Relaxed structures: Nb5B2P

The amount of Se in Nb5B2P was varied, by putting it in place of one P atom in cells of 64 and 32 atoms. In each cell the atoms and the lattice relaxed.

Nb5B2P (I4/mcm), relaxed in PBEsol:
{"group": "I4/mcm", "cell": {"a": 6.161, "c": 11.458}, "sites": [["B", "8h", 0.1135, 0.3865, 0], ["Nb", "4c", 0, 0, 0], ["Nb", "16l", 0.1686, 0.3314, 0.3599], ["P", "4a", 0, 0, 0.25]]}

Nb5B2P (I4/mcm), relaxed in r2SCAN+SOC:
{"group": "I4/mcm", "cell": {"a": 6.205, "c": 11.528}, "sites": [["B", "8h", 0.1133, 0.3867, 0], ["Nb", "4c", 0, 0, 0], ["Nb", "16l", 0.1684, 0.3316, 0.36], ["P", "4a", 0, 0, 0.25]]}

Nb5B2P (I4/mcm), relaxed in HSE06:
{"group": "I4/mcm", "cell": {"a": 6.175, "c": 11.468}, "sites": [["B", "8h", 0.1135, 0.3865, 0], ["Nb", "4c", 0, 0, 0], ["Nb", "16l", 0.1683, 0.3317, 0.3597], ["P", "4a", 0, 0, 0.25]]}

Se substituting for P in Nb5B2P (I4/mcm), 12.5% Se, relaxed in r2SCAN:
{"group": "I422", "cell": {"a": 8.783, "c": 23.086}, "sites": [["B", "16k", 0.1363, 0.2497, 0.1253], ["B", "16k", 0.137, 0.25, 0.6253], ["Nb", "4e", 0, 0, 0.1251], ["Nb", "4e", 0, 0, 0.3745], ["Nb", "8f", 0, 0.5, 0.1253], ["Nb", "16k", 0.0814, 0.25, 0.3048], ["Nb", "16k", 0.0815, 0.2499, 0.8048], ["Nb", "16k", 0.0816, 0.2498, 0.945], ["Nb", "16k", 0.0821, 0.2536, 0.4443], ["P", "2a", 0, 0, 0], ["P", "4c", 0, 0.5, 0], ["P", "4d", 0, 0.5, 0.25], ["P", "4e", 0, 0, 0.25], ["Se", "2b", 0, 0, 0.5]]}

Se substituting for P in Nb5B2P (I4/mcm), 12.5% Se, relaxed in PBEsol:
{"group": "I422", "cell": {"a": 8.721, "c": 22.947}, "sites": [["B", "16k", 0.1361, 0.2497, 0.1253], ["B", "16k", 0.1367, 0.25, 0.6253], ["Nb", "4e", 0, 0, 0.1251], ["Nb", "4e", 0, 0, 0.3745], ["Nb", "8f", 0, 0.5, 0.1253], ["Nb", "16k", 0.0813, 0.2501, 0.3048], ["Nb", "16k", 0.0813, 0.2499, 0.8048], ["Nb", "16k", 0.0814, 0.2498, 0.945], ["Nb", "16k", 0.0819, 0.2534, 0.4443], ["P", "2a", 0, 0, 0], ["P", "4c", 0, 0.5, 0], ["P", "4d", 0, 0.5, 0.25], ["P", "4e", 0, 0, 0.25], ["Se", "2b", 0, 0, 0.5]]}

Se substituting for P in Nb5B2P (I4/mcm), 12.5% Se, relaxed in r2SCAN+SOC:
{"group": "I422", "cell": {"a": 8.784, "c": 23.086}, "sites": [["B", "16k", 0.1363, 0.2497, 0.1253], ["B", "16k", 0.137, 0.25, 0.6253], ["Nb", "4e", 0, 0, 0.125], ["Nb", "4e", 0, 0, 0.3745], ["Nb", "8f", 0, 0.5, 0.1253], ["Nb", "16k", 0.0815, 0.25, 0.3048], ["Nb", "16k", 0.0816, 0.2499, 0.8048], ["Nb", "16k", 0.0817, 0.2498, 0.945], ["Nb", "16k", 0.0822, 0.2536, 0.4443], ["P", "2a", 0, 0, 0], ["P", "4c", 0, 0.5, 0], ["P", "4d", 0, 0.5, 0.25], ["P", "4e", 0, 0, 0.25], ["Se", "2b", 0, 0, 0.5]]}

Se substituting for P in Nb5B2P (I4/mcm), 12.5% Se, relaxed in HSE06:
{"group": "I422", "cell": {"a": 8.74, "c": 22.963}, "sites": [["B", "16k", 0.1362, 0.2497, 0.1252], ["B", "16k", 0.1369, 0.25, 0.6253], ["Nb", "4e", 0, 0, 0.125], ["Nb", "4e", 0, 0, 0.3745], ["Nb", "8f", 0, 0.5, 0.1252], ["Nb", "16k", 0.0814, 0.25, 0.3047], ["Nb", "16k", 0.0815, 0.2499, 0.8047], ["Nb", "16k", 0.0816, 0.2498, 0.9451], ["Nb", "16k", 0.0821, 0.2534, 0.4444], ["P", "2a", 0, 0, 0], ["P", "4c", 0, 0.5, 0], ["P", "4d", 0, 0.5, 0.25], ["P", "4e", 0, 0, 0.25], ["Se", "2b", 0, 0, 0.5]]}

Se substituting for P in Nb5B2P (I4/mcm), 25% Se, relaxed in r2SCAN:
{"group": "C222", "cell": {"a": 8.793, "b": 11.559, "c": 8.79}, "sites": [["B", "4k", 0.25, 0.25, 0.6356], ["B", "4k", 0.25, 0.25, 0.863], ["B", "8l", 0.1362, 0.25, 0.2504], ["Nb", "4g", 0, 0.2494, 0], ["Nb", "4h", 0, 0.2496, 0.5], ["Nb", "8l", 0.0817, 0.1097, 0.7498], ["Nb", "8l", 0.0822, 0.3888, 0.7463], ["Nb", "8l", 0.2464, 0.1111, 0.0822], ["Nb", "8l", 0.25, 0.1098, 0.4183], ["P", "2a", 0, 0, 0], ["P", "2c", 0, 0.5, 0.5], ["P", "2d", 0, 0, 0.5], ["Se", "2b", 0, 0.5, 0]]}

Se substituting for P in Nb5B2P (I4/mcm), 25% Se, relaxed in PBEsol:
{"group": "C222", "cell": {"a": 8.731, "b": 11.487, "c": 8.728}, "sites": [["B", "4k", 0.25, 0.25, 0.6354], ["B", "4k", 0.25, 0.25, 0.8632], ["B", "8l", 0.136, 0.25, 0.2504], ["Nb", "4g", 0, 0.2494, 0], ["Nb", "4h", 0, 0.2496, 0.5], ["Nb", "8l", 0.0815, 0.1097, 0.7498], ["Nb", "8l", 0.082, 0.389, 0.7465], ["Nb", "8l", 0.2467, 0.1109, 0.082], ["Nb", "8l", 0.25, 0.1097, 0.4184], ["P", "2a", 0, 0, 0], ["P", "2c", 0, 0.5, 0.5], ["P", "2d", 0, 0, 0.5], ["Se", "2b", 0, 0.5, 0]]}

Se substituting for P in Nb5B2P (I4/mcm), 25% Se, relaxed in r2SCAN+SOC:
{"group": "C222", "cell": {"a": 8.794, "b": 11.558, "c": 8.79}, "sites": [["B", "4k", 0.25, 0.25, 0.6356], ["B", "4k", 0.25, 0.25, 0.863], ["B", "8l", 0.1362, 0.25, 0.2504], ["Nb", "4g", 0, 0.2494, 0], ["Nb", "4h", 0, 0.2495, 0.5], ["Nb", "8l", 0.0818, 0.1097, 0.7498], ["Nb", "8l", 0.0823, 0.3888, 0.7463], ["Nb", "8l", 0.2464, 0.1111, 0.0823], ["Nb", "8l", 0.25, 0.1098, 0.4182], ["P", "2a", 0, 0, 0], ["P", "2c", 0, 0.5, 0.5], ["P", "2d", 0, 0, 0.5], ["Se", "2b", 0, 0.5, 0]]}

Se substituting for P in Nb5B2P (I4/mcm), 25% Se, relaxed in HSE06:
{"group": "C222", "cell": {"a": 8.748, "b": 11.499, "c": 8.746}, "sites": [["B", "4k", 0.25, 0.25, 0.6355], ["B", "4k", 0.25, 0.25, 0.8631], ["B", "8l", 0.1361, 0.2499, 0.2504], ["Nb", "4g", 0, 0.2494, 0], ["Nb", "4h", 0, 0.2496, 0.5], ["Nb", "8l", 0.0817, 0.1095, 0.7498], ["Nb", "8l", 0.0821, 0.3892, 0.7465], ["Nb", "8l", 0.2466, 0.1108, 0.0821], ["Nb", "8l", 0.2499, 0.1096, 0.4183], ["P", "2a", 0, 0, 0], ["P", "2c", 0, 0.5, 0.5], ["P", "2d", 0, 0, 0.5], ["Se", "2b", 0, 0.5, 0]]}
